Relaxed structures: SiS2

In SiS2, every Si atom was replaced by Ge or Sn. Each began in the structure of SiS2, and the atoms and the lattice relaxed within its symmetry.

SiS2 (P21/c), relaxed in HSE06+D3 (VASP):
{"group": "P2_1/c", "cell": {"a": 6.398, "b": 7.889, "c": 5.862, "beta": 103.72}, "sites": [["S", "4e", 0.2197, 0.6048, 0.5111], ["S", "4e", 0.2456, 0.146, 0.4819], ["Si", "4e", 0.1185, 0.1356, 0.1114]]}

SiS2 (P21/c), relaxed in rev-vdW-DF2 (VASP):
{"group": "P2_1/c", "cell": {"a": 6.15, "b": 7.781, "c": 5.845, "beta": 103.72}, "sites": [["S", "4e", 0.2309, 0.6083, 0.5108], ["S", "4e", 0.2564, 0.1375, 0.4964], ["Si", "4e", 0.1248, 0.1354, 0.1211]]}

GeS2 (P21/c), relaxed in HSE06+D3 (VASP):
{"group": "P2_1/c", "cell": {"a": 6.407, "b": 8.138, "c": 6.04, "beta": 103.18}, "sites": [["Ge", "4e", 0.1254, 0.137, 0.1207], ["S", "4e", 0.226, 0.605, 0.5084], ["S", "4e", 0.2554, 0.1394, 0.4938]]}

GeS2 (P21/c), relaxed in rev-vdW-DF2 (VASP):
{"group": "P2_1/c", "cell": {"a": 6.107, "b": 8.053, "c": 6.01, "beta": 102.5}, "sites": [["Ge", "4e", 0.1311, 0.1364, 0.1325], ["S", "4e", 0.2408, 0.608, 0.5087], ["S", "4e", 0.2644, 0.1295, 0.5104]]}

GeS2 (P21/c), relaxed in r2SCAN+D3(BJ) (VASP):
{"group": "P2_1/c", "cell": {"a": 6.128, "b": 8.074, "c": 5.983, "beta": 102.58}, "sites": [["Ge", "4e", 0.1292, 0.1365, 0.1277], ["S", "4e", 0.2378, 0.6062, 0.5095], ["S", "4e", 0.2611, 0.1339, 0.5038]]}

SnS2 (P21/c), relaxed in r2SCAN+D3(BJ) (VASP) (doubtful: two programs disagree under rev-vdW-DF2):
{"group": "P2_1/c", "cell": {"a": 6.037, "b": 8.804, "c": 6.255, "beta": 97.95}, "sites": [["S", "4e", 0.2536, 0.6074, 0.5081], ["S", "4e", 0.267, 0.128, 0.5253], ["Sn", "4e", 0.1366, 0.1325, 0.1455]]}

GeS2 (P21/c), held on the lattice of SiS2, relaxed in HSE06+D3 (VASP):
{"group": "P2_1/c", "cell": {"a": 6.408, "b": 7.883, "c": 5.863, "beta": 103.92}, "sites": [["Ge", "4e", 0.1313, 0.1349, 0.1336], ["S", "4e", 0.222, 0.6136, 0.508], ["S", "4e", 0.2649, 0.1323, 0.5165]]}

GeS2 (P21/c), held on the lattice of SiS2, relaxed in rev-vdW-DF2 (VASP):
{"group": "P2_1/c", "cell": {"a": 6.15, "b": 7.781, "c": 5.845, "beta": 103.72}, "sites": [["Ge", "4e", 0.136, 0.1341, 0.1463], ["S", "4e", 0.2352, 0.6178, 0.5121], ["S", "4e", 0.2723, 0.1222, 0.5343]]}

GeS2 (P21/c), held on the lattice of SiS2, relaxed in r2SCAN+D3(BJ) (VASP):
{"group": "P2_1/c", "cell": {"a": 6.184, "b": 7.785, "c": 5.836, "beta": 104.01}, "sites": [["Ge", "4e", 0.1346, 0.1346, 0.1412], ["S", "4e", 0.2318, 0.6158, 0.5119], ["S", "4e", 0.2699, 0.1264, 0.5268]]}
